Crystal record: Rh4Ti3Al (Im-3m)

Rh4Ti3Al was modelled from NiAl (Pm-3m) by replacing 75% of the Al by Ti in an ordered pattern, then replacing Ni by Rh.

Method
The geometry is from PBEsol (GPAW, 650 eV cutoff) under symmetry constraints. Values from the machine-learned potential MACE-MPA-0 and LAK (VASP) follow a separate relaxation.

Computing times, on virtual CPUs of a shared server
Method | k-points | One run
PBEsol (GPAW) | 9×9×9 | 96 s on 4 CPUs
LAK (VASP) | 9×9×9 | not given
MACE-MPA-0 | n/a | under 1 s on 1 CPU
One run is the wall time to compute the 8-atom cell from scratch, at fixed geometry with those k-points, plus any analysis of its bands, orbitals and charges, which differs between methods.

A machine-learned potential finds that this structure, once disturbed, distorts and gains at least 14 meV per atom. The density of states is a broadened average over interpolated bands, and can be 20% or more from the value at the Fermi level itself.

Properties
Property | Method and value
Formation energy (eV/atom) | PBEsol gives −0.819, MACE-MPA-0 gives −0.835
Volume per atom (Å³) | PBEsol gives 14.24, MACE-MPA-0 gives 14.56, LAK gives 14.96
Density of states at E_F (states/eV per atom) | PBEsol gives 1.19, LAK gives 1.20

It has no band gap in PBEsol, and the states at the Fermi level are mainly Ti d and Rh d.

Stability
At 0 K, MACE-MPA-0 finds almost no stiffness against one strain.

Structure
The crystal is cubic (Im-3m). Its primitive cell in extended XYZ format, in Å:
8
Lattice="3.0539 3.0539 3.0539 -3.0539 3.0539 -3.0539 -3.0539 -3.0539 3.0539" pbc="T T T"
Ti 1.527 1.527 1.527
Ti -1.527 1.527 1.527
Ti -1.527 -1.527 1.527
Al -1.527 1.527 -1.527
Rh 0 0 0
Rh -3.054 0 0
Rh 0 0 3.054
Rh 0 3.054 0